Relaxed structures: Ga2PAs

Films of Ga2PAs with (010) faces were cut to different thicknesses. Each has the bulk's composition, and bare surfaces. Indices refer to the conventional cell of the ordered crystal (P21/m). On the hexagonal axes of the simpler crystal in which P and As aren't told apart, (010) is of the type {11-20}. The in-plane lattice was held at the bulk's, and all atoms relaxed.

Ga2PAs (P21/m), relaxed in WC (GPAW):
{"group": "P2_1/m", "cell": {"a": 6.826, "b": 3.944, "c": 6.906, "beta": 109.15}, "sites": [["As", "2e", 0.1895, 0.25, 0.8205], ["Ga", "2e", 0.1956, 0.75, 0.3106], ["Ga", "2e", 0.3219, 0.75, 0.6881], ["P", "2e", 0.3085, 0.25, 0.1784]]}

The (010) surface of Ga2PAs (P21/m), 5.9 Å film, relaxed in HSE06 (our DFT code):
12
Lattice="6.915 -0.0048 0 -2.2422 6.4397 0 0 0 16.917" pbc="T T F"
As -0.525 5.065 6.239
P 4.081 4.601 6.318
Ga 1.858 0.94 6.847
Ga 3.872 2.38 6.813
As 5.299 1.153 8.459
P 0.487 2.059 8.459
Ga 0.59 4.54 8.459
Ga 3.039 5.021 8.459
Ga 1.858 0.94 10.07
Ga 3.872 2.38 10.104
P 4.081 4.601 10.599
As -0.525 5.065 10.678

The (010) surface of Ga2PAs (P21/m), 5.9 Å film, relaxed in PBEsol (our DFT code):
12
Lattice="6.8734 -0.0007 0 -2.2249 6.4036 0 0 0 16.917" pbc="T T F"
As -0.493 5.037 6.235
P 4.061 4.592 6.314
Ga 3.828 2.381 6.835
Ga 1.852 0.937 6.876
As 5.244 1.125 8.459
P 0.47 2.051 8.459
Ga 0.598 4.525 8.459
Ga 3.034 4.955 8.459
Ga 1.852 0.937 10.041
Ga 3.828 2.381 10.082
P 4.061 4.592 10.603
As -0.493 5.037 10.682

The (010) surface of Ga2PAs (P21/m), 5.9 Å film, relaxed in r2SCAN (our DFT code):
12
Lattice="6.8833 -0.0002 0 -2.2277 6.4207 0 0 0 16.917" pbc="T T F"
As -0.508 5.058 6.242
P 4.061 4.589 6.321
Ga 1.855 0.944 6.849
Ga 3.847 2.375 6.812
As 5.266 1.148 8.459
P 0.488 2.052 8.459
Ga 0.596 4.527 8.459
Ga 3.025 4.999 8.459
Ga 1.855 0.944 10.068
Ga 3.847 2.375 10.105
P 4.061 4.589 10.596
As -0.508 5.058 10.675

The (010) surface of Ga2PAs (P21/m), 9.8 Å film, relaxed in HSE06 (our DFT code):
20
Lattice="6.915 -0.0048 0 -2.2422 6.4397 0 0 0 20.834" pbc="T T F"
As -0.544 5.08 6.217
P 4.073 4.588 6.326
Ga 3.862 2.39 6.894
Ga 1.881 0.913 6.952
Ga 0.606 4.455 8.352
Ga 3.003 5.098 8.403
As 5.293 1.177 8.451
P 0.508 2.041 8.488
Ga 1.703 1.261 10.417
Ga 4.044 2.076 10.417
P 4.138 4.456 10.417
As -0.571 5.209 10.417
P 0.508 2.041 12.346
As 5.293 1.177 12.383
Ga 3.003 5.098 12.431
Ga 0.606 4.455 12.482
Ga 1.881 0.913 13.882
Ga 3.862 2.39 13.94
P 4.073 4.588 14.508
As -0.544 5.08 14.617

The (010) surface of Ga2PAs (P21/m), 9.8 Å film, relaxed in PBEsol (our DFT code):
20
Lattice="6.8734 -0.0007 0 -2.2249 6.4036 0 0 0 20.834" pbc="T T F"
As -0.522 5.048 6.223
P 4.043 4.58 6.335
Ga 3.818 2.397 6.936
Ga 1.886 0.896 6.998
Ga 0.612 4.434 8.361
Ga 2.986 5.057 8.416
As 5.248 1.162 8.46
P 0.509 2.034 8.502
Ga 1.7 1.262 10.417
Ga 4.013 2.067 10.417
P 4.112 4.433 10.417
As -0.547 5.186 10.417
P 0.509 2.034 12.332
As 5.248 1.162 12.374
Ga 2.986 5.057 12.418
Ga 0.612 4.434 12.473
Ga 1.886 0.896 13.836
Ga 3.818 2.397 13.898
P 4.043 4.58 14.499
As -0.522 5.048 14.611

The (010) surface of Ga2PAs (P21/m), 9.8 Å film, relaxed in r2SCAN (our DFT code):
20
Lattice="6.8833 -0.0002 0 -2.2277 6.4207 0 0 0 20.834" pbc="T T F"
As -0.527 5.07 6.225
P 4.052 4.577 6.334
Ga 3.837 2.385 6.894
Ga 1.88 0.915 6.953
Ga 0.612 4.443 8.359
Ga 2.987 5.083 8.408
As 5.259 1.174 8.451
P 0.513 2.036 8.49
Ga 1.7 1.259 10.417
Ga 4.022 2.071 10.417
P 4.115 4.444 10.417
As -0.556 5.196 10.417
P 0.513 2.036 12.344
As 5.259 1.174 12.383
Ga 2.987 5.083 12.426
Ga 0.612 4.443 12.475
Ga 1.88 0.915 13.881
Ga 3.837 2.385 13.94
P 4.052 4.577 14.5
As -0.527 5.07 14.609

The (010) surface of Ga2PAs (P21/m), 13.7 Å film, relaxed in HSE06 (our DFT code):
28
Lattice="6.915 -0.0048 0 -2.2422 6.4397 0 0 0 24.751" pbc="T T F"
As -0.547 5.085 6.198
P 4.073 4.586 6.318
Ga 1.88 0.915 6.949
Ga 3.866 2.385 6.88
Ga 0.606 4.444 8.325
As 5.292 1.179 8.443
Ga 2.998 5.104 8.39
P 0.512 2.034 8.5
Ga 1.702 1.259 10.45
Ga 4.043 2.073 10.418
P 4.139 4.45 10.404
As -0.578 5.214 10.379
As 5.265 1.205 12.376
P 0.525 2.011 12.376
Ga 0.627 4.391 12.376
Ga 2.983 5.158 12.376
Ga 1.702 1.259 14.301
Ga 4.043 2.073 14.333
P 4.139 4.45 14.347
As -0.578 5.214 14.372
As 5.292 1.179 16.308
P 0.512 2.034 16.251
Ga 0.606 4.444 16.426
Ga 2.998 5.104 16.361
Ga 1.88 0.915 17.802
Ga 3.866 2.385 17.871
P 4.073 4.586 18.433
As -0.547 5.085 18.553

The (010) surface of Ga2PAs (P21/m), 13.7 Å film, relaxed in PBEsol (our DFT code):
28
Lattice="6.8734 -0.0007 0 -2.2249 6.4036 0 0 0 24.751" pbc="T T F"
As -0.527 5.056 6.214
P 4.042 4.577 6.339
Ga 3.824 2.39 6.929
Ga 1.883 0.903 7.005
Ga 0.611 4.425 8.343
Ga 2.981 5.06 8.416
As 5.248 1.163 8.461
P 0.513 2.029 8.528
Ga 4.012 2.063 10.425
P 4.112 4.425 10.416
As -0.556 5.193 10.388
Ga 1.698 1.26 10.462
As 5.22 1.193 12.376
P 0.527 2.003 12.376
Ga 0.635 4.367 12.376
Ga 2.966 5.124 12.376
Ga 1.698 1.26 14.289
Ga 4.012 2.063 14.326
P 4.112 4.425 14.336
As -0.556 5.193 14.363
P 0.513 2.029 16.223
As 5.248 1.163 16.29
Ga 2.981 5.06 16.335
Ga 0.611 4.425 16.408
Ga 1.883 0.903 17.746
Ga 3.824 2.39 17.822
P 4.042 4.577 18.412
As -0.527 5.056 18.537

The (010) surface of Ga2PAs (P21/m), 13.7 Å film, relaxed in r2SCAN (our DFT code):
28
Lattice="6.8833 -0.0002 0 -2.2277 6.4207 0 0 0 24.751" pbc="T T F"
As -0.531 5.075 6.212
P 4.052 4.576 6.332
Ga 3.841 2.38 6.884
Ga 1.878 0.919 6.954
Ga 0.612 4.433 8.337
As 5.259 1.177 8.448
Ga 2.983 5.088 8.401
P 0.517 2.03 8.506
Ga 4.02 2.068 10.422
P 4.116 4.437 10.409
As -0.564 5.202 10.385
Ga 1.7 1.258 10.453
As 5.234 1.202 12.376
P 0.531 2.008 12.376
Ga 0.633 4.38 12.376
Ga 2.967 5.144 12.376
Ga 1.7 1.258 14.298
Ga 4.02 2.068 14.329
P 4.116 4.437 14.342
As -0.564 5.202 14.366
P 0.517 2.03 16.245
As 5.259 1.177 16.303
Ga 2.983 5.088 16.35
Ga 0.612 4.433 16.414
Ga 1.878 0.919 17.797
Ga 3.841 2.38 17.867
P 4.052 4.576 18.419
As -0.531 5.075 18.539

The (010) surface of Ga2PAs (P21/m), 17.6 Å film, relaxed in HSE06 (our DFT code):
36
Lattice="6.915 -0.0048 0 -2.2422 6.4397 0 0 0 28.6681" pbc="T T F"
As -0.548 5.085 6.187
P 4.072 4.587 6.311
Ga 1.88 0.914 6.945
Ga 3.866 2.385 6.871
Ga 0.607 4.44 8.311
As 5.292 1.18 8.433
Ga 2.997 5.104 8.383
P 0.513 2.031 8.499
Ga 4.043 2.071 10.409
P 4.138 4.45 10.396
As -0.579 5.213 10.363
Ga 1.703 1.259 10.452
Ga 0.629 4.381 12.349
As 5.263 1.212 12.37
P 0.529 2.003 12.385
Ga 2.978 5.167 12.363
Ga 1.701 1.259 14.334
Ga 4.041 2.075 14.334
P 4.14 4.449 14.334
As -0.583 5.22 14.334
As 5.263 1.212 16.298
P 0.529 2.003 16.283
Ga 0.629 4.381 16.319
Ga 2.978 5.167 16.306
Ga 1.703 1.259 18.216
Ga 4.043 2.071 18.259
P 4.138 4.45 18.272
As -0.579 5.213 18.305
As 5.292 1.18 20.235
P 0.513 2.031 20.169
Ga 2.997 5.104 20.285
Ga 0.607 4.44 20.357
Ga 1.88 0.914 21.723
Ga 3.866 2.385 21.797
P 4.072 4.587 22.357
As -0.548 5.085 22.481

The (010) surface of Ga2PAs (P21/m), 17.6 Å film, relaxed in PBEsol (our DFT code):
36
Lattice="6.8734 -0.0007 0 -2.2249 6.4036 0 0 0 28.6681" pbc="T T F"
As -0.529 5.057 6.213
P 4.042 4.58 6.343
Ga 3.825 2.391 6.929
Ga 1.884 0.902 7.012
Ga 0.612 4.42 8.339
Ga 2.98 5.062 8.42
As 5.247 1.164 8.46
P 0.515 2.026 8.539
Ga 4.012 2.061 10.425
P 4.111 4.424 10.419
As -0.557 5.191 10.381
Ga 1.698 1.26 10.478
As 5.217 1.2 12.38
P 0.531 1.994 12.399
Ga 0.637 4.356 12.357
Ga 2.961 5.133 12.374
Ga 1.694 1.257 14.334
Ga 4.008 2.069 14.334
P 4.113 4.425 14.334
As -0.561 5.197 14.334
As 5.217 1.2 16.288
P 0.531 1.994 16.27
Ga 0.637 4.356 16.311
Ga 2.961 5.133 16.294
Ga 1.698 1.26 18.19
Ga 4.012 2.061 18.244
P 4.111 4.424 18.249
As -0.557 5.191 18.287
P 0.515 2.026 20.129
As 5.247 1.164 20.208
Ga 2.98 5.062 20.248
Ga 0.612 4.42 20.329
Ga 1.884 0.902 21.656
Ga 3.825 2.391 21.739
P 4.042 4.58 22.325
As -0.529 5.057 22.455

The (010) surface of Ga2PAs (P21/m), 17.6 Å film, relaxed in r2SCAN (our DFT code):
36
Lattice="6.8833 -0.0002 0 -2.2277 6.4207 0 0 0 28.6681" pbc="T T F"
As -0.532 5.075 6.206
P 4.052 4.577 6.33
Ga 3.841 2.381 6.88
Ga 1.878 0.918 6.954
Ga 0.613 4.43 8.329
As 5.258 1.178 8.443
Ga 2.982 5.089 8.399
P 0.518 2.027 8.51
Ga 4.02 2.067 10.418
P 4.115 4.437 10.406
As -0.565 5.201 10.374
Ga 1.7 1.257 10.46
As 5.231 1.208 12.375
P 0.535 1.999 12.39
Ga 0.635 4.37 12.354
Ga 2.963 5.152 12.368
Ga 1.698 1.257 14.334
Ga 4.017 2.071 14.334
P 4.117 4.436 14.334
As -0.568 5.207 14.334
As 5.231 1.208 16.293
P 0.535 1.999 16.278
Ga 0.635 4.37 16.314
Ga 2.963 5.152 16.3
Ga 1.7 1.257 18.208
Ga 4.02 2.067 18.25
P 4.115 4.437 18.262
As -0.565 5.201 18.294
As 5.258 1.178 20.225
P 0.518 2.027 20.158
Ga 0.613 4.43 20.339
Ga 2.982 5.089 20.269
Ga 1.878 0.918 21.714
Ga 3.841 2.381 21.788
P 4.052 4.577 22.338
As -0.532 5.075 22.462

The (010) surface of Ga2PAs (P21/m), 17.6 Å film, relaxed in WC (GPAW):
36
Lattice="6.9046 -0.0036 0 -2.2378 6.4482 0 0 0 28.6681" pbc="T T F"
As -0.536 5.085 6.152
P 4.059 4.615 6.276
Ga 3.843 2.403 6.875
Ga 1.893 0.902 6.955
Ga 0.61 4.457 8.293
As 5.274 1.171 8.422
Ga 2.989 5.097 8.373
P 0.514 2.041 8.497
Ga 1.709 1.264 10.449
Ga 4.031 2.069 10.397
P 4.132 4.455 10.389
As -0.564 5.226 10.351
Ga 0.637 4.389 12.342
As 5.243 1.207 12.367
P 0.528 2.006 12.385
Ga 2.969 5.17 12.359
Ga 1.705 1.262 14.334
Ga 4.026 2.078 14.334
P 4.133 4.456 14.334
As -0.568 5.231 14.334
As 5.243 1.207 16.301
P 0.528 2.006 16.283
Ga 0.637 4.389 16.326
Ga 2.969 5.17 16.309
Ga 1.709 1.264 18.219
Ga 4.031 2.069 18.271
P 4.132 4.455 18.279
As -0.564 5.226 18.317
As 5.274 1.171 20.246
P 0.514 2.041 20.171
Ga 2.989 5.097 20.295
Ga 0.61 4.457 20.375
Ga 1.893 0.902 21.713
Ga 3.843 2.403 21.793
P 4.059 4.615 22.392
As -0.536 5.085 22.516
